Relaxed structures: InAlO3

In InAlO3, a fraction x of the Al atoms was replaced by Ga. Every composition used one cell of 10 atoms with 2 of these sites, and the atoms and the lattice relaxed.

In2AlGaO6 (R3), relaxed in PBEsol (VASP):
{"group": "R3", "cell": {"a": 5.294, "c": 14.025}, "sites": [["Al", "3a", 0, 0, 0.3089], ["Ga", "3a", 0, 0, 0.5054], ["In", "3a", 0, 0, 0.7126], ["In", "3a", 0, 0, 0.9897], ["O", "9b", 0.0388, 0.3468, 0.2542], ["O", "9b", 0.0701, 0.6929, 0.0736]]}
